Relaxed structures: TiCoPtGa

In TiCoPtGa at 4 GPa, every Pt atom was replaced by Ni, Cu, Pd or Au. Each began in the structure of TiCoPtGa, and the atoms and the lattice relaxed at 4 GPa within its symmetry.

TiCoPtGa (I-4m2), at 4 GPa, relaxed in rMS-RPBEl (VASP):
{"group": "I-4m2", "cell": {"a": 3.857, "c": 7.167}, "sites": [["Co", "2d", 0, 0.5, 0.75], ["Ga", "2b", 0, 0, 0.5], ["Pt", "2c", 0, 0.5, 0.25], ["Ti", "2a", 0, 0, 0]]}

TiCoNiGa (I-4m2), at 4 GPa, relaxed in r2SCAN (our DFT code):
{"group": "I-4m2", "cell": {"a": 3.804, "c": 6.61}, "sites": [["Co", "2d", 0, 0.5, 0.75], ["Ga", "2b", 0, 0, 0.5], ["Ni", "2c", 0, 0.5, 0.25], ["Ti", "2a", 0, 0, 0]]}

TiCoNiGa (I-4m2), at 4 GPa, relaxed in PBEsol (our DFT code):
{"group": "I-4m2", "cell": {"a": 3.783, "c": 6.61}, "sites": [["Co", "2d", 0, 0.5, 0.75], ["Ga", "2b", 0, 0, 0.5], ["Ni", "2c", 0, 0.5, 0.25], ["Ti", "2a", 0, 0, 0]]}

TiCoNiGa (I-4m2), at 4 GPa, relaxed in rMS-RPBEl (VASP):
{"group": "I-4m2", "cell": {"a": 3.809, "c": 6.652}, "sites": [["Co", "2d", 0, 0.5, 0.75], ["Ga", "2b", 0, 0, 0.5], ["Ni", "2c", 0, 0.5, 0.25], ["Ti", "2a", 0, 0, 0]]}

TiCoNiGa (I-4m2), at 4 GPa, relaxed in HSE06 (our DFT code):
{"group": "I-4m2", "cell": {"a": 3.796, "c": 6.61}, "sites": [["Co", "2d", 0, 0.5, 0.75], ["Ga", "2b", 0, 0, 0.5], ["Ni", "2c", 0, 0.5, 0.25], ["Ti", "2a", 0, 0, 0]]}

TiCoCuGa (F-43m), at 4 GPa, relaxed in r2SCAN (our DFT code):
{"group": "F-43m", "cell": {"a": 5.825}, "sites": [["Co", "4c", 0.25, 0.25, 0.25], ["Cu", "4d", 0.25, 0.25, 0.75], ["Ga", "4b", 0, 0, 0.5], ["Ti", "4a", 0, 0, 0]]}

TiCoCuGa (started in F-43m), at 4 GPa, relaxed in PBEsol (our DFT code):
{"group": "I-4m2", "cell": {"a": 4.102, "c": 5.805}, "sites": [["Co", "2d", 0, 0.5, 0.75], ["Cu", "2c", 0, 0.5, 0.25], ["Ga", "2b", 0, 0, 0.5], ["Ti", "2a", 0, 0, 0]]}

TiCoCuGa (F-43m), at 4 GPa, relaxed in rMS-RPBEl (VASP):
{"group": "F-43m", "cell": {"a": 5.844}, "sites": [["Co", "4c", 0.25, 0.25, 0.25], ["Cu", "4d", 0.25, 0.25, 0.75], ["Ga", "4b", 0, 0, 0.5], ["Ti", "4a", 0, 0, 0]]}

TiCoCuGa (F-43m), at 4 GPa, relaxed in HSE06 (our DFT code):
{"group": "F-43m", "cell": {"a": 5.829}, "sites": [["Co", "4c", 0.25, 0.25, 0.25], ["Cu", "4d", 0.25, 0.25, 0.75], ["Ga", "4b", 0, 0, 0.5], ["Ti", "4a", 0, 0, 0]]}

TiCoPdGa (I-4m2), at 4 GPa, relaxed in r2SCAN (our DFT code):
{"group": "I-4m2", "cell": {"a": 3.865, "c": 7.045}, "sites": [["Co", "2d", 0, 0.5, 0.75], ["Ga", "2b", 0, 0, 0.5], ["Pd", "2c", 0, 0.5, 0.25], ["Ti", "2a", 0, 0, 0]]}

TiCoPdGa (I-4m2), at 4 GPa, relaxed in PBEsol (our DFT code):
{"group": "I-4m2", "cell": {"a": 3.837, "c": 7.041}, "sites": [["Co", "2d", 0, 0.5, 0.75], ["Ga", "2b", 0, 0, 0.5], ["Pd", "2c", 0, 0.5, 0.25], ["Ti", "2a", 0, 0, 0]]}

TiCoPdGa (I-4m2), at 4 GPa, relaxed in rMS-RPBEl (VASP):
{"group": "I-4m2", "cell": {"a": 3.875, "c": 7.056}, "sites": [["Co", "2d", 0, 0.5, 0.75], ["Ga", "2b", 0, 0, 0.5], ["Pd", "2c", 0, 0.5, 0.25], ["Ti", "2a", 0, 0, 0]]}

TiCoPdGa (I-4m2), at 4 GPa, relaxed in HSE06 (our DFT code):
{"group": "I-4m2", "cell": {"a": 3.874, "c": 6.982}, "sites": [["Co", "2d", 0, 0.5, 0.75], ["Ga", "2b", 0, 0, 0.5], ["Pd", "2c", 0, 0.5, 0.25], ["Ti", "2a", 0, 0, 0]]}

TiCoAuGa (I-4m2), at 4 GPa, spin-polarized, relaxed in r2SCAN (our DFT code):
{"group": "I-4m2", "cell": {"a": 3.985, "c": 7.146}, "sites": [["Au", "2c", 0, 0.5, 0.25], ["Co", "2d", 0, 0.5, 0.75], ["Ga", "2b", 0, 0, 0.5], ["Ti", "2a", 0, 0, 0]]}

TiCoAuGa (I-4m2), at 4 GPa, spin-polarized, relaxed in PBEsol (our DFT code):
{"group": "I-4m2", "cell": {"a": 3.901, "c": 7.237}, "sites": [["Au", "2c", 0, 0.5, 0.25], ["Co", "2d", 0, 0.5, 0.75], ["Ga", "2b", 0, 0, 0.5], ["Ti", "2a", 0, 0, 0]]}

TiCoAuGa (I-4m2), at 4 GPa, spin-polarized, relaxed in rMS-RPBEl (VASP):
{"group": "I-4m2", "cell": {"a": 3.997, "c": 7.1}, "sites": [["Au", "2c", 0, 0.5, 0.25], ["Co", "2d", 0, 0.5, 0.75], ["Ga", "2b", 0, 0, 0.5], ["Ti", "2a", 0, 0, 0]]}
